Relaxed structures: Ga8P3As5

In Ga8P3As5, one P atom in 6 (site 3 of 3) was replaced by N or Se. All runs used one cell of 32 atoms, in which the atoms and the lattice relaxed.

Ga8P3As5 (Cm), relaxed in r2SCAN:
{"group": "Cm", "cell": {"a": 25.873, "b": 3.95, "c": 6.844, "beta": 95.09}, "sites": [["As", "2a", 0.0936, 0.5, 0.5277], ["As", "2a", 0.0938, 0, 0.035], ["As", "2a", 0.2191, 0.5, 0.9051], ["As", "2a", 0.3438, 0.5, 0.2812], ["As", "2a", 0.4684, 0.5, 0.6576], ["Ga", "2a", 0.1243, 0.5, 0.8731], ["Ga", "2a", 0.1283, 0, 0.3781], ["Ga", "2a", 0.249, 0.5, 0.2548], ["Ga", "2a", 0.2518, 0, 0.7459], ["Ga", "2a", 0.3737, 0.5, 0.6308], ["Ga", "2a", 0.3754, 0, 0.1186], ["Ga", "2a", 0.4984, 0, 0.491], ["Ga", "2a", 0.4989, 0.5, 0.0076], ["P", "2a", 0.2201, 0, 0.4084], ["P", "2a", 0.3438, 0, 0.7811], ["P", "2a", 0.4676, 0, 0.1539]]}

Ga8P3As5 (Cm), relaxed in PBEsol:
{"group": "Cm", "cell": {"a": 25.817, "b": 3.943, "c": 6.832, "beta": 95.09}, "sites": [["As", "2a", 0.0935, 0.5, 0.5273], ["As", "2a", 0.0938, 0, 0.0354], ["As", "2a", 0.219, 0.5, 0.905], ["As", "2a", 0.3438, 0.5, 0.2813], ["As", "2a", 0.4684, 0.5, 0.6578], ["Ga", "2a", 0.1242, 0.5, 0.8729], ["Ga", "2a", 0.1285, 0, 0.3785], ["Ga", "2a", 0.249, 0.5, 0.2549], ["Ga", "2a", 0.2518, 0, 0.7459], ["Ga", "2a", 0.3737, 0.5, 0.6311], ["Ga", "2a", 0.3754, 0, 0.1183], ["Ga", "2a", 0.4983, 0, 0.4904], ["Ga", "2a", 0.4989, 0.5, 0.008], ["P", "2a", 0.2203, 0, 0.4086], ["P", "2a", 0.3439, 0, 0.7811], ["P", "2a", 0.4675, 0, 0.1535]]}

Ga8P3As5 (started in Cm), relaxed in HISS:
32
Lattice="-0.6008 3.9298 6.7821 0.6016 3.9283 -6.7812 -12.895 -1.9658 0.0025" pbc="T T T"
Ga 0.57 3.928 -6.73
Ga -6.023 3.928 -5.053
As -3.598 3.928 -4.874
Ga -9.212 1.963 -4.215
P -6.862 1.963 -4.01
As -10.197 3.927 -3.2
Ga -3.033 3.929 -2.503
As -0.611 3.929 -2.321
Ga -6.248 1.964 -1.721
P -3.896 1.964 -1.483
P -3.896 5.893 -1.483
Ga -9.613 -0.001 -0.859
Ga -9.612 3.928 -0.858
As -7.189 -0.001 -0.643
As -7.189 3.928 -0.642
Ga -0.032 3.929 0.052
As -10.497 1.963 0.24
As -10.497 5.892 0.24
Ga -3.284 1.964 0.806
Ga -3.283 5.893 0.806
P -0.927 1.965 1.044
P -0.927 5.894 1.045
Ga -6.625 3.929 1.729
As -4.199 3.929 1.908
Ga -9.813 1.963 2.567
P -7.463 1.964 2.771
Ga -0.336 1.965 3.331
Ga -0.335 5.894 3.331
As -10.798 3.928 3.581
Ga -3.634 3.929 4.279
As -1.212 3.929 4.461
Ga -6.85 1.964 5.06

N substituting for P (site 3 of 3) in Ga8P3As5 (Cm), 1 in 6, relaxed in r2SCAN:
32
Lattice="-0.599 3.9098 6.7491 0.5984 3.9109 -6.7497 -12.7754 -1.9542 0.0086" pbc="T T T"
Ga -5.939 3.888 -5.052
As -3.498 3.867 -4.875
Ga -9.122 1.957 -4.19
P -6.788 1.954 -3.989
As -10.103 3.92 -3.19
Ga -3.016 3.919 -2.495
As -0.602 3.901 -2.314
Ga -6.206 1.939 -1.703
Ga -6.16 5.882 -1.666
P -3.866 1.947 -1.471
P -3.793 5.873 -1.412
Ga -9.697 -0.002 -0.859
Ga -9.521 3.913 -0.857
As -7.227 -0.002 -0.642
As -7.112 3.912 -0.631
Ga -0.14 4.122 0.155
Ga -0.145 7.608 0.154
As -10.467 2.003 0.272
As -10.482 5.818 0.265
Ga -3.251 1.954 0.812
Ga -2.942 5.867 0.838
P -0.918 1.954 1.027
N -0.92 5.866 1.042
Ga -6.507 3.937 1.715
As -4.075 3.954 1.885
Ga -9.669 1.957 2.565
P -7.308 1.96 2.771
Ga -0.408 5.864 3.059
Ga -0.369 1.959 3.304
As -10.757 3.904 3.511
Ga -3.593 3.9 4.257
As -1.192 3.923 4.44

N substituting for P (site 3 of 3) in Ga8P3As5 (Cm), 1 in 6, relaxed in PBEsol:
32
Lattice="-0.5993 3.9 6.7452 0.5991 3.9002 -6.7454 -12.7576 -1.9498 0.0112" pbc="T T T"
Ga -5.928 3.876 -5.05
As -3.491 3.852 -4.871
Ga -9.101 1.949 -4.184
P -6.773 1.949 -3.981
As -10.095 3.91 -3.19
Ga -3.008 3.908 -2.491
As -0.595 3.886 -2.307
Ga -6.193 1.93 -1.7
Ga -6.144 5.868 -1.662
P -3.858 1.94 -1.468
P -3.785 5.857 -1.405
Ga -9.694 -0.003 -0.86
Ga -9.51 3.902 -0.859
As -7.227 -0.003 -0.64
As -7.104 3.901 -0.629
Ga -0.148 4.119 0.161
Ga -0.155 7.582 0.161
As -10.456 1.998 0.281
As -10.473 5.8 0.273
Ga -3.242 1.948 0.811
Ga -2.932 5.852 0.834
P -0.914 1.95 1.018
N -0.921 5.851 1.039
Ga -6.496 3.927 1.715
As -4.068 3.947 1.885
Ga -9.642 1.952 2.566
P -7.288 1.954 2.775
Ga -0.418 5.85 3.044
Ga -0.378 1.954 3.295
As -10.75 3.891 3.508
Ga -3.583 3.889 4.257
As -1.183 3.919 4.443

N substituting for P (site 3 of 3) in Ga8P3As5 (Cm), 1 in 6, relaxed in HISS:
32
Lattice="-0.5957 3.8873 6.711 0.5963 3.8871 -6.7109 -12.7372 -1.9444 0.0068" pbc="T T T"
Ga -5.918 3.862 -5.024
As -3.486 3.841 -4.848
Ga -9.096 1.942 -4.169
P -6.77 1.941 -3.968
As -10.072 3.895 -3.173
Ga -3.006 3.895 -2.481
As -0.604 3.879 -2.302
Ga -6.187 1.927 -1.694
Ga -6.139 5.846 -1.656
P -3.856 1.935 -1.464
P -3.779 5.837 -1.401
Ga -9.664 -0.003 -0.855
Ga -9.491 3.889 -0.851
As -7.204 -0.003 -0.639
As -7.092 3.888 -0.628
Ga -0.138 4.1 0.155
Ga -0.145 7.56 0.154
As -10.437 1.99 0.269
As -10.454 5.782 0.261
Ga -3.241 1.942 0.807
Ga -2.923 5.832 0.835
P -0.918 1.942 1.023
N -0.914 5.83 1.038
Ga -6.485 3.913 1.705
As -4.062 3.933 1.872
Ga -9.638 1.945 2.548
P -7.287 1.947 2.754
Ga -0.405 5.829 3.041
Ga -0.363 1.947 3.287
As -10.726 3.879 3.49
Ga -3.583 3.878 4.233
As -1.193 3.898 4.413

Se substituting for P (site 3 of 3) in Ga8P3As5 (Cm), 1 in 6, relaxed in r2SCAN:
32
Lattice="-0.6094 3.996 6.8571 0.6104 3.9974 -6.8578 -12.9736 -2 0.0125" pbc="T T T"
Ga -6.074 3.999 -5.097
As -3.624 4.018 -4.916
Ga -9.253 2.004 -4.253
P -6.892 1.999 -4.053
Ga -12.658 -0.001 -3.333
As -10.238 3.994 -3.23
Ga -3.074 3.984 -2.52
As -0.626 4.013 -2.357
Ga -6.297 2.003 -1.739
P -3.924 1.999 -1.501
P -3.925 5.993 -1.523
Ga -9.634 -0.002 -0.857
Ga -9.66 3.995 -0.865
As -7.202 -0.001 -0.646
As -7.223 3.996 -0.646
Ga -12.951 -1.87 0.011
Ga -12.951 1.87 0.012
As -10.529 1.993 0.245
As -10.529 5.998 0.245
Ga -3.325 1.998 0.801
Ga -3.486 5.994 0.803
Se -0.935 5.998 1.049
P -0.949 1.998 1.072
Ga -6.693 3.992 1.757
As -4.239 3.974 1.94
Ga -9.872 1.989 2.605
P -7.513 1.996 2.803
Ga -0.312 1.997 3.374
As -10.83 3.996 3.63
Ga -3.688 4.006 4.336
As -1.238 3.981 4.501
Ga -6.912 1.991 5.112

Se substituting for P (site 3 of 3) in Ga8P3As5 (Cm), 1 in 6, relaxed in PBEsol:
32
Lattice="-0.6095 3.9879 6.8465 0.6104 3.9895 -6.8473 -12.9454 -1.9958 0.0152" pbc="T T T"
Ga -6.062 3.991 -5.087
As -3.615 4.012 -4.907
Ga -9.226 2 -4.242
P -6.871 1.995 -4.044
Ga -12.633 -0.001 -3.33
As -10.214 3.986 -3.226
Ga -3.071 3.977 -2.514
As -0.627 4.008 -2.354
Ga -6.284 1.998 -1.736
P -3.917 1.995 -1.498
P -3.916 5.981 -1.521
Ga -9.619 -0.001 -0.855
Ga -9.64 3.987 -0.863
As -7.188 -0.001 -0.644
As -7.207 3.989 -0.643
Ga -12.921 -1.868 0.015
Ga -12.922 1.869 0.016
As -10.503 1.99 0.251
As -10.502 5.985 0.25
Ga -3.32 1.994 0.798
Ga -3.477 5.982 0.801
Se -0.936 5.985 1.046
P -0.952 1.995 1.071
Ga -6.68 3.985 1.756
As -4.23 3.965 1.939
Ga -9.845 1.986 2.606
P -7.492 1.993 2.801
Ga -0.312 1.993 3.364
As -10.807 3.989 3.623
Ga -3.683 3.998 4.333
As -1.238 3.969 4.494
Ga -6.897 1.988 5.106
